Relaxed structures: NbW2Mo

Films of NbW2Mo with (110) faces were cut to different thicknesses. Each has the bulk's composition, and bare surfaces. The in-plane lattice was held at the bulk's, and all atoms relaxed.

NbW2Mo (F-43m), relaxed in r2SCAN:
{"group": "F-43m", "cell": {"a": 6.381}, "sites": [["Mo", "4d", 0.25, 0.25, 0.75], ["Nb", "4a", 0, 0, 0], ["W", "4b", 0, 0, 0.5], ["W", "4c", 0.25, 0.25, 0.25]]}

NbW2Mo (F-43m), relaxed in PBEsol:
{"group": "F-43m", "cell": {"a": 6.343}, "sites": [["Mo", "4d", 0.25, 0.25, 0.75], ["Nb", "4a", 0, 0, 0], ["W", "4b", 0, 0, 0.5], ["W", "4c", 0.25, 0.25, 0.25]]}

NbW2Mo (F-43m), relaxed in r2SCAN+SOC:
{"group": "F-43m", "cell": {"a": 6.382}, "sites": [["Mo", "4d", 0.25, 0.25, 0.75], ["Nb", "4a", 0, 0, 0], ["W", "4b", 0, 0, 0.5], ["W", "4c", 0.25, 0.25, 0.25]]}

The (110) surface of NbW2Mo (F-43m), 4.5 Å film, relaxed in r2SCAN:
8
Lattice="6.3815 0 0 0 4.5124 0 0 0 15.2432" pbc="T T F"
Nb 3.21 2.256 6.427
Mo 1.503 0 6.564
W 4.884 0 6.597
W 6.357 2.256 6.721
W 3.166 0 8.522
W 1.694 2.256 8.646
Mo 4.694 2.256 8.679
Nb 0.019 0 8.816

The (110) surface of NbW2Mo (F-43m), 4.5 Å film, relaxed in PBEsol:
8
Lattice="6.343 0 0 0 4.4852 0 0 0 15.2432" pbc="T T F"
Nb 3.19 2.243 6.444
Mo 1.496 0 6.578
W 4.851 0 6.602
W 6.32 2.243 6.715
W 3.149 0 8.528
W 1.68 2.243 8.641
Mo 4.668 2.243 8.666
Nb 0.018 0 8.799

The (110) surface of NbW2Mo (F-43m), 4.5 Å film, relaxed in r2SCAN+SOC:
8
Lattice="6.3825 0 0 0 4.5131 0 0 0 15.2432" pbc="T T F"
Nb 3.21 2.257 6.43
Mo 1.501 0 6.568
W 4.884 0 6.596
W 6.36 2.257 6.716
W 3.169 0 8.527
W 1.693 2.257 8.647
Mo 4.693 2.257 8.675
Nb 0.019 0 8.813

The (110) surface of NbW2Mo (F-43m), 6.7 Å film, relaxed in r2SCAN:
12
Lattice="6.3815 0 0 0 4.5124 0 0 0 17.4864" pbc="T T F"
Mo 1.564 0 6.548
Nb 3.195 2.256 6.459
W 4.812 0 6.561
W 6.373 2.256 6.609
W 3.199 0 8.743
Nb 6.378 0 8.743
W 1.615 2.256 8.743
Mo 4.78 2.256 8.743
Mo 1.564 0 10.938
W 4.812 0 10.925
W 6.373 2.256 10.878
Nb 3.195 2.256 11.027

The (110) surface of NbW2Mo (F-43m), 6.7 Å film, relaxed in PBEsol:
12
Lattice="6.343 0 0 0 4.4852 0 0 0 17.4864" pbc="T T F"
Nb 3.175 2.243 6.483
Mo 1.558 0 6.569
W 4.782 0 6.575
W 6.335 2.243 6.617
W 3.179 0 8.743
Nb 6.339 0 8.743
W 1.603 2.243 8.743
Mo 4.749 2.243 8.743
Mo 1.558 0 10.917
W 4.782 0 10.911
W 6.335 2.243 10.87
Nb 3.175 2.243 11.003

The (110) surface of NbW2Mo (F-43m), 6.7 Å film, relaxed in r2SCAN+SOC:
12
Lattice="6.3825 0 0 0 4.5131 0 0 0 17.4864" pbc="T T F"
Mo 1.564 0 6.549
Nb 3.196 2.257 6.457
W 4.812 0 6.56
W 6.375 2.257 6.607
W 3.199 0 8.743
Nb 6.38 0 8.743
W 1.616 2.257 8.743
Mo 4.779 2.257 8.743
Mo 1.564 0 10.937
W 4.812 0 10.926
W 6.375 2.257 10.879
Nb 3.196 2.257 11.029

The (110) surface of NbW2Mo (F-43m), 9.0 Å film, relaxed in r2SCAN:
16
Lattice="6.3815 0 0 0 4.5124 0 0 0 19.7296" pbc="T T F"
Mo 1.567 0 6.547
Nb 3.195 2.256 6.466
W 4.812 0 6.565
W 6.371 2.256 6.623
W 3.196 0 8.7
W 1.601 2.256 8.731
Mo 4.785 2.256 8.74
Nb 6.379 0 8.764
Mo 1.595 0 10.989
W 4.792 0 10.999
W 0.005 2.256 11.029
Nb 3.189 2.256 10.966
W 3.181 0 13.106
W 1.621 2.256 13.165
Mo 4.758 2.256 13.182
Nb 0.004 0 13.263

The (110) surface of NbW2Mo (F-43m), 9.0 Å film, relaxed in PBEsol:
16
Lattice="6.343 0 0 0 4.4852 0 0 0 19.7296" pbc="T T F"
Nb 3.176 2.243 6.494
Mo 1.559 0 6.573
W 4.782 0 6.585
W 6.334 2.243 6.636
W 3.176 0 8.712
W 1.591 2.243 8.74
Mo 4.756 2.243 8.749
Nb 6.341 0 8.77
Mo 1.585 0 10.981
W 4.763 0 10.989
W 0.005 2.243 11.018
Nb 3.169 2.243 10.96
W 3.163 0 13.094
W 1.611 2.243 13.144
Nb 0.005 0 13.235
Mo 4.731 2.243 13.156

The (110) surface of NbW2Mo (F-43m), 9.0 Å film, relaxed in r2SCAN+SOC:
16
Lattice="6.3825 0 0 0 4.5131 0 0 0 19.7296" pbc="T T F"
Mo 1.566 0 6.547
Nb 3.196 2.257 6.462
W 4.812 0 6.563
W 6.373 2.257 6.62
W 3.196 0 8.7
W 1.603 2.257 8.73
Mo 4.785 2.257 8.737
Nb 6.381 0 8.761
Mo 1.594 0 10.992
W 4.794 0 11
W 0.004 2.257 11.03
Nb 3.19 2.257 10.968
W 3.181 0 13.109
W 1.621 2.257 13.167
Mo 4.757 2.257 13.183
Nb 0.005 0 13.267

The (110) surface of NbW2Mo (F-43m), 11.2 Å film, relaxed in r2SCAN:
20
Lattice="6.3815 0 0 0 4.5124 0 0 0 21.9727" pbc="T T F"
Nb 3.196 2.256 6.449
Mo 1.57 0 6.531
W 4.807 0 6.551
W 6.371 2.256 6.606
W 3.195 0 8.707
Nb 6.38 0 8.747
W 1.603 2.256 8.723
Mo 4.784 2.256 8.729
Mo 1.596 0 10.986
W 4.786 0 10.986
W 0.003 2.256 10.986
Nb 3.19 2.256 10.986
Nb 6.38 0 13.226
W 1.603 2.256 13.25
Mo 4.784 2.256 13.244
W 3.195 0 13.266
Mo 1.57 0 15.442
W 4.807 0 15.422
W 6.371 2.256 15.367
Nb 3.196 2.256 15.523

The (110) surface of NbW2Mo (F-43m), 11.2 Å film, relaxed in PBEsol:
20
Lattice="6.343 0 0 0 4.4852 0 0 0 21.9727" pbc="T T F"
Nb 3.176 2.243 6.485
Mo 1.562 0 6.568
W 4.779 0 6.581
W 6.333 2.243 6.628
W 3.175 0 8.722
W 1.593 2.243 8.738
Mo 4.754 2.243 8.743
Nb 6.342 0 8.759
Mo 1.586 0 10.986
W 4.756 0 10.986
W 0.003 2.243 10.986
Nb 3.171 2.243 10.986
Nb 6.342 0 13.213
W 1.593 2.243 13.235
Mo 4.754 2.243 13.23
W 3.175 0 13.251
W 6.333 2.243 15.344
Mo 1.562 0 15.405
W 4.779 0 15.391
Nb 3.176 2.243 15.488

The (110) surface of NbW2Mo (F-43m), 11.2 Å film, relaxed in r2SCAN+SOC:
20
Lattice="6.3825 0 0 0 4.5131 0 0 0 21.9727" pbc="T T F"
Nb 3.197 2.257 6.449
Mo 1.569 0 6.533
W 4.809 0 6.551
W 6.372 2.257 6.605
Nb 0 0 8.746
W 3.195 0 8.707
W 1.604 2.257 8.723
Mo 4.783 2.257 8.728
Mo 1.597 0 10.986
W 4.786 0 10.986
W 0.003 2.257 10.986
Nb 3.191 2.257 10.986
Nb 0 0 13.227
W 1.604 2.257 13.25
Mo 4.783 2.257 13.245
W 3.195 0 13.265
Mo 1.569 0 15.439
W 4.809 0 15.422
W 6.372 2.257 15.368
Nb 3.197 2.257 15.524
